Relaxed structures: In2Al3P5

In In2Al3P5 at 3 GPa, every In atom was replaced by Ga or Sb. Each began in the structure of In2Al3P5, and the atoms and the lattice relaxed at 3 GPa within its symmetry.

In2Al3P5 (I-4m2), at 3 GPa, relaxed in PBEsol (our DFT code):
{"group": "I-4m2", "cell": {"a": 3.935, "c": 27.809}, "sites": [["Al", "2b", 0, 0, 0.5], ["Al", "4e", 0, 0, 0.094], ["In", "4e", 0, 0, 0.3046], ["P", "2d", 0, 0.5, 0.75], ["P", "4f", 0, 0.5, 0.1403], ["P", "4f", 0, 0.5, 0.547]]}

In2Al3P5 (I-4m2), at 3 GPa, relaxed in OFR2 (VASP):
{"group": "I-4m2", "cell": {"a": 3.93, "c": 27.858}, "sites": [["Al", "2a", 0, 0, 0], ["Al", "4e", 0, 0, 0.406], ["In", "4e", 0, 0, 0.1954], ["P", "2c", 0, 0.5, 0.25], ["P", "4f", 0, 0.5, 0.047], ["P", "4f", 0, 0.5, 0.6401]]}

In2Al3P5 (I-4m2), at 3 GPa, relaxed in HISS (our DFT code):
{"group": "I-4m2", "cell": {"a": 3.929, "c": 27.808}, "sites": [["Al", "2a", 0, 0, 0], ["Al", "4e", 0, 0, 0.4058], ["In", "4e", 0, 0, 0.1956], ["P", "2c", 0, 0.5, 0.25], ["P", "4f", 0, 0.5, 0.0471], ["P", "4f", 0, 0.5, 0.6406]]}

Ga2Al3P5 (I-4m2), at 3 GPa, relaxed in PBEsol (our DFT code):
{"group": "I-4m2", "cell": {"a": 3.819, "c": 26.979}, "sites": [["Al", "2b", 0, 0, 0.5], ["Al", "4e", 0, 0, 0.1005], ["Ga", "4e", 0, 0, 0.2996], ["P", "2d", 0, 0.5, 0.75], ["P", "4f", 0, 0.5, 0.1505], ["P", "4f", 0, 0.5, 0.5503]]}

Ga2Al3P5 (I-4m2), at 3 GPa, relaxed in r2SCAN (VASP):
{"group": "I-4m2", "cell": {"a": 3.824, "c": 27.017}, "sites": [["Al", "2b", 0, 0, 0.5], ["Al", "4e", 0, 0, 0.1003], ["Ga", "4e", 0, 0, 0.2998], ["P", "2d", 0, 0.5, 0.75], ["P", "4f", 0, 0.5, 0.1502], ["P", "4f", 0, 0.5, 0.5502]]}

Ga2Al3P5 (I-4m2), at 3 GPa, relaxed in OFR2 (VASP):
{"group": "I-4m2", "cell": {"a": 3.815, "c": 26.942}, "sites": [["Al", "2b", 0, 0, 0.5], ["Al", "4e", 0, 0, 0.1005], ["Ga", "4e", 0, 0, 0.2996], ["P", "2d", 0, 0.5, 0.75], ["P", "4f", 0, 0.5, 0.1505], ["P", "4f", 0, 0.5, 0.5503]]}

Ga2Al3P5 (I-4m2), at 3 GPa, relaxed in HISS (our DFT code):
{"group": "I-4m2", "cell": {"a": 3.815, "c": 26.957}, "sites": [["Al", "2b", 0, 0, 0.5], ["Al", "4e", 0, 0, 0.1004], ["Ga", "4e", 0, 0, 0.2997], ["P", "2d", 0, 0.5, 0.75], ["P", "4f", 0, 0.5, 0.1504], ["P", "4f", 0, 0.5, 0.5502]]}

Ga2Al3P5 (I-4m2), at 3 GPa, relaxed in HSE06 (our DFT code):
{"group": "I-4m2", "cell": {"a": 3.83, "c": 27.057}, "sites": [["Al", "2b", 0, 0, 0.5], ["Al", "4e", 0, 0, 0.1002], ["Ga", "4e", 0, 0, 0.2999], ["P", "2d", 0, 0.5, 0.75], ["P", "4f", 0, 0.5, 0.1501], ["P", "4f", 0, 0.5, 0.5501]]}

Ga2Al3P5 (I-4m2), at 3 GPa, relaxed in LDA (CP2K):
{"group": "I-4m2", "cell": {"a": 3.793, "c": 26.788}, "sites": [["Al", "2b", 0, 0, 0.5], ["Al", "4e", 0, 0, 0.1004], ["Ga", "4e", 0, 0, 0.2997], ["P", "2d", 0, 0.5, 0.75], ["P", "4f", 0, 0.5, 0.1503], ["P", "4f", 0, 0.5, 0.5502]]}

Sb2Al3P5 (I-4m2), at 3 GPa, relaxed in PBEsol (our DFT code):
{"group": "I-4m2", "cell": {"a": 3.775, "c": 31.182}, "sites": [["Al", "2b", 0, 0, 0.5], ["Al", "4e", 0, 0, 0.088], ["P", "2d", 0, 0.5, 0.75], ["P", "4f", 0, 0.5, 0.1316], ["P", "4f", 0, 0.5, 0.544], ["Sb", "4e", 0, 0, 0.311]]}

Sb2Al3P5 (I-4m2), at 3 GPa, relaxed in OFR2 (VASP):
{"group": "I-4m2", "cell": {"a": 3.78, "c": 31.181}, "sites": [["Al", "2a", 0, 0, 0], ["Al", "4e", 0, 0, 0.4123], ["P", "2c", 0, 0.5, 0.25], ["P", "4f", 0, 0.5, 0.0439], ["P", "4f", 0, 0.5, 0.631], ["Sb", "4e", 0, 0, 0.1886]]}

Sb2Al3P5 (I-4m2), at 3 GPa, relaxed in HISS (our DFT code):
{"group": "I-4m2", "cell": {"a": 3.778, "c": 31.088}, "sites": [["Al", "2b", 0, 0, 0.5], ["Al", "4e", 0, 0, 0.0879], ["P", "2d", 0, 0.5, 0.75], ["P", "4f", 0, 0.5, 0.1314], ["P", "4f", 0, 0.5, 0.544], ["Sb", "4e", 0, 0, 0.3118]]}

Sb2Al3P5 (I-4m2), at 3 GPa, relaxed in HSE06 (our DFT code):
{"group": "I-4m2", "cell": {"a": 3.79, "c": 31.187}, "sites": [["Al", "2b", 0, 0, 0.5], ["Al", "4e", 0, 0, 0.0878], ["P", "2d", 0, 0.5, 0.75], ["P", "4f", 0, 0.5, 0.1313], ["P", "4f", 0, 0.5, 0.544], ["Sb", "4e", 0, 0, 0.3116]]}

Sb2Al3P5 (I-4m2), at 3 GPa, relaxed in LDA (CP2K):
{"group": "I-4m2", "cell": {"a": 3.755, "c": 30.967}, "sites": [["Al", "2a", 0, 0, 0], ["Al", "4e", 0, 0, 0.4123], ["P", "2c", 0, 0.5, 0.25], ["P", "4f", 0, 0.5, 0.0439], ["P", "4f", 0, 0.5, 0.6311], ["Sb", "4e", 0, 0, 0.1887]]}
